Relaxed structures: TlIF6

In TlIF6, every F atom was replaced by H, Cl or Br. Each began in the structure of TlIF6, and the atoms and the lattice relaxed within its symmetry.

TlIF6 (R-3m), unstable to distortion according to a learned potential, relaxed in PBEsol (Quantum ESPRESSO):
{"group": "R-3m", "cell": {"a": 5.699, "c": 16.038}, "sites": [["F", "18h", 0.0063, 0.5032, 0.0928], ["I", "3b", 0, 0, 0.5], ["Tl", "3a", 0, 0, 0]]}

TlIF6 (R-3m), unstable to distortion according to a learned potential, relaxed in r2SCAN (GPAW):
{"group": "R-3m", "cell": {"a": 5.648, "c": 16.368}, "sites": [["F", "18h", 0.0032, 0.5016, 0.0932], ["I", "3b", 0, 0, 0.5], ["Tl", "3a", 0, 0, 0]]}

TlIF6 (R-3m), unstable to distortion according to a learned potential, relaxed in mBEEF (VASP):
{"group": "R-3m", "cell": {"a": 5.69, "c": 16.072}, "sites": [["F", "18h", 0.007, 0.5035, 0.0938], ["I", "3b", 0, 0, 0.5], ["Tl", "3a", 0, 0, 0]]}

TlIF6 (R-3m), unstable to distortion according to a learned potential, relaxed in WC (SIESTA):
{"group": "R-3m", "cell": {"a": 5.679, "c": 16.018}, "sites": [["F", "18h", 0.0006, 0.5003, 0.0912], ["I", "3b", 0, 0, 0.5], ["Tl", "3a", 0, 0, 0]]}

TlIH6 (R-3m), unstable to distortion according to a learned potential, relaxed in r2SCAN (GPAW):
{"group": "R-3m", "cell": {"a": 4.169, "c": 19.944}, "sites": [["H", "18h", 0.0798, 0.1596, 0.2557], ["I", "3b", 0, 0, 0.5], ["Tl", "3a", 0, 0, 0]]}

TlIH6 (R-3m), unstable to distortion according to a learned potential, relaxed in mBEEF (VASP):
{"group": "R-3m", "cell": {"a": 4.235, "c": 19.815}, "sites": [["H", "18h", 0.0783, 0.1565, 0.256], ["I", "3b", 0, 0, 0.5], ["Tl", "3a", 0, 0, 0]]}

TlIH6 (R-3m), unstable to distortion according to a learned potential, relaxed in WC (SIESTA):
{"group": "R-3m", "cell": {"a": 4.017, "c": 19.548}, "sites": [["H", "18h", 0.0916, 0.1831, 0.2566], ["I", "3b", 0, 0, 0.5], ["Tl", "3a", 0, 0, 0]]}

TlICl6 (R-3m), unstable to distortion according to a learned potential, relaxed in r2SCAN (GPAW):
{"group": "R-3m", "cell": {"a": 6.929, "c": 19.041}, "sites": [["Cl", "18h", 0.0039, 0.5019, 0.9103], ["I", "3b", 0, 0, 0.5], ["Tl", "3a", 0, 0, 0]]}

TlICl6 (R-3m), unstable to distortion according to a learned potential, relaxed in mBEEF (VASP):
{"group": "R-3m", "cell": {"a": 7.018, "c": 19.235}, "sites": [["Cl", "18h", 0.0027, 0.5013, 0.0918], ["I", "3b", 0, 0, 0.5], ["Tl", "3a", 0, 0, 0]]}

TlICl6 (R-3m), unstable to distortion according to a learned potential, relaxed in WC (SIESTA):
{"group": "R-3m", "cell": {"a": 6.816, "c": 18.749}, "sites": [["Cl", "18h", 0.0107, 0.5053, 0.9132], ["I", "3b", 0, 0, 0.5], ["Tl", "3a", 0, 0, 0]]}

TlIBr6 (R-3m), unstable to distortion according to a learned potential, relaxed in r2SCAN (GPAW):
{"group": "R-3m", "cell": {"a": 7.37, "c": 20.225}, "sites": [["Br", "18h", 0.0062, 0.5031, 0.9116], ["I", "3b", 0, 0, 0.5], ["Tl", "3a", 0, 0, 0]]}

TlIBr6 (R-3m), unstable to distortion according to a learned potential, relaxed in mBEEF (VASP):
{"group": "R-3m", "cell": {"a": 7.474, "c": 20.467}, "sites": [["Br", "18h", 0.0002, 0.5001, 0.0908], ["I", "3b", 0, 0, 0.5], ["Tl", "3a", 0, 0, 0]]}

TlIBr6 (R-3m), unstable to distortion according to a learned potential, relaxed in WC (SIESTA):
{"group": "R-3m", "cell": {"a": 7.186, "c": 19.864}, "sites": [["Br", "18h", 0.0125, 0.5062, 0.9164], ["I", "3b", 0, 0, 0.5], ["Tl", "3a", 0, 0, 0]]}
